Relaxed structures: Pt

Biaxial strain was applied to pure Pt in the (0001) plane. Positive strain is tensile. The atoms and the rest of the lattice relaxed, so that the only stress is the imposed one.

Pt (R-3m), relaxed in r2SCAN (our DFT code):
{"group": "R-3m", "cell": {"a": 2.748, "c": 21.15}, "sites": [["Pt", "3a", 0, 0, 0], ["Pt", "6c", 0, 0, 0.2227]]}

Pt (R-3m), relaxed in WC (Quantum ESPRESSO):
{"group": "R-3m", "cell": {"a": 2.751, "c": 20.888}, "sites": [["Pt", "3a", 0, 0, 0], ["Pt", "6c", 0, 0, 0.2227]]}

Pt (R-3m), relaxed in TM (VASP):
{"group": "R-3m", "cell": {"a": 2.741, "c": 20.907}, "sites": [["Pt", "3a", 0, 0, 0], ["Pt", "6c", 0, 0, 0.2226]]}

Pt (R-3m), -2% biaxial strain in the (0001) plane, relaxed in r2SCAN (our DFT code):
{"group": "R-3m", "cell": {"a": 2.693, "c": 21.628}, "sites": [["Pt", "3a", 0, 0, 0], ["Pt", "6c", 0, 0, 0.2225]]}

Pt (R-3m), -2% biaxial strain in the (0001) plane, relaxed in PBEsol (our DFT code):
{"group": "R-3m", "cell": {"a": 2.686, "c": 21.351}, "sites": [["Pt", "3a", 0, 0, 0], ["Pt", "6c", 0, 0, 0.2225]]}

Pt (R-3m), -2% biaxial strain in the (0001) plane, relaxed in TM (VASP):
{"group": "R-3m", "cell": {"a": 2.686, "c": 21.345}, "sites": [["Pt", "3a", 0, 0, 0], ["Pt", "6c", 0, 0, 0.2225]]}

Pt (R-3m), -2% biaxial strain in the (0001) plane, relaxed in HSE06 (our DFT code):
{"group": "R-3m", "cell": {"a": 2.667, "c": 21.818}, "sites": [["Pt", "3a", 0, 0, 0], ["Pt", "6c", 0, 0, 0.2225]]}

Pt (R-3m), -1% biaxial strain in the (0001) plane, relaxed in r2SCAN (our DFT code):
{"group": "R-3m", "cell": {"a": 2.72, "c": 21.389}, "sites": [["Pt", "3a", 0, 0, 0], ["Pt", "6c", 0, 0, 0.2226]]}

Pt (R-3m), -1% biaxial strain in the (0001) plane, relaxed in PBEsol (our DFT code):
{"group": "R-3m", "cell": {"a": 2.713, "c": 21.121}, "sites": [["Pt", "3a", 0, 0, 0], ["Pt", "6c", 0, 0, 0.2226]]}

Pt (R-3m), -1% biaxial strain in the (0001) plane, relaxed in TM (VASP):
{"group": "R-3m", "cell": {"a": 2.714, "c": 21.129}, "sites": [["Pt", "3a", 0, 0, 0], ["Pt", "6c", 0, 0, 0.2226]]}

Pt (R-3m), -1% biaxial strain in the (0001) plane, relaxed in HSE06 (our DFT code):
{"group": "R-3m", "cell": {"a": 2.695, "c": 21.594}, "sites": [["Pt", "3a", 0, 0, 0], ["Pt", "6c", 0, 0, 0.2225]]}

Pt (R-3m), +1% biaxial strain in the (0001) plane, relaxed in r2SCAN (our DFT code):
{"group": "R-3m", "cell": {"a": 2.775, "c": 20.892}, "sites": [["Pt", "3a", 0, 0, 0], ["Pt", "6c", 0, 0, 0.2227]]}

Pt (R-3m), +1% biaxial strain in the (0001) plane, relaxed in PBEsol (our DFT code):
{"group": "R-3m", "cell": {"a": 2.768, "c": 20.629}, "sites": [["Pt", "3a", 0, 0, 0], ["Pt", "6c", 0, 0, 0.2227]]}

Pt (R-3m), +1% biaxial strain in the (0001) plane, relaxed in TM (VASP):
{"group": "R-3m", "cell": {"a": 2.769, "c": 20.659}, "sites": [["Pt", "3a", 0, 0, 0], ["Pt", "6c", 0, 0, 0.2227]]}

Pt (R-3m), +1% biaxial strain in the (0001) plane, relaxed in HSE06 (our DFT code):
{"group": "R-3m", "cell": {"a": 2.749, "c": 21.105}, "sites": [["Pt", "3a", 0, 0, 0], ["Pt", "6c", 0, 0, 0.2226]]}

Pt (R-3m), +2% biaxial strain in the (0001) plane, relaxed in r2SCAN (our DFT code):
{"group": "R-3m", "cell": {"a": 2.803, "c": 20.597}, "sites": [["Pt", "3a", 0, 0, 0], ["Pt", "6c", 0, 0, 0.2228]]}

Pt (R-3m), +2% biaxial strain in the (0001) plane, relaxed in PBEsol (our DFT code):
{"group": "R-3m", "cell": {"a": 2.796, "c": 20.359}, "sites": [["Pt", "3a", 0, 0, 0], ["Pt", "6c", 0, 0, 0.2228]]}

Pt (R-3m), +2% biaxial strain in the (0001) plane, relaxed in WC (Quantum ESPRESSO):
{"group": "R-3m", "cell": {"a": 2.806, "c": 20.383}, "sites": [["Pt", "3a", 0, 0, 0], ["Pt", "6c", 0, 0, 0.2228]]}

Pt (R-3m), +2% biaxial strain in the (0001) plane, relaxed in TM (VASP):
{"group": "R-3m", "cell": {"a": 2.796, "c": 20.394}, "sites": [["Pt", "3a", 0, 0, 0], ["Pt", "6c", 0, 0, 0.2228]]}

Pt (R-3m), +2% biaxial strain in the (0001) plane, relaxed in HSE06 (our DFT code):
{"group": "R-3m", "cell": {"a": 2.776, "c": 20.844}, "sites": [["Pt", "3a", 0, 0, 0], ["Pt", "6c", 0, 0, 0.2226]]}

Pt (R-3m), +2% biaxial strain in the (0001) plane, other dimensions held, relaxed in r2SCAN (our DFT code):
{"group": "R-3m", "cell": {"a": 2.803, "c": 21.151}, "sites": [["Pt", "3a", 0, 0, 0], ["Pt", "6c", 0, 0, 0.2228]]}

Pt (R-3m), +2% biaxial strain in the (0001) plane, other dimensions held, relaxed in PBEsol (our DFT code):
{"group": "R-3m", "cell": {"a": 2.796, "c": 20.885}, "sites": [["Pt", "3a", 0, 0, 0], ["Pt", "6c", 0, 0, 0.2228]]}

Pt (R-3m), +2% biaxial strain in the (0001) plane, other dimensions held, relaxed in TM (VASP):
{"group": "R-3m", "cell": {"a": 2.796, "c": 20.907}, "sites": [["Pt", "3a", 0, 0, 0], ["Pt", "6c", 0, 0, 0.2228]]}

Pt (R-3m), +2% biaxial strain in the (0001) plane, other dimensions held, relaxed in HSE06 (our DFT code):
{"group": "R-3m", "cell": {"a": 2.776, "c": 21.365}, "sites": [["Pt", "3a", 0, 0, 0], ["Pt", "6c", 0, 0, 0.2226]]}
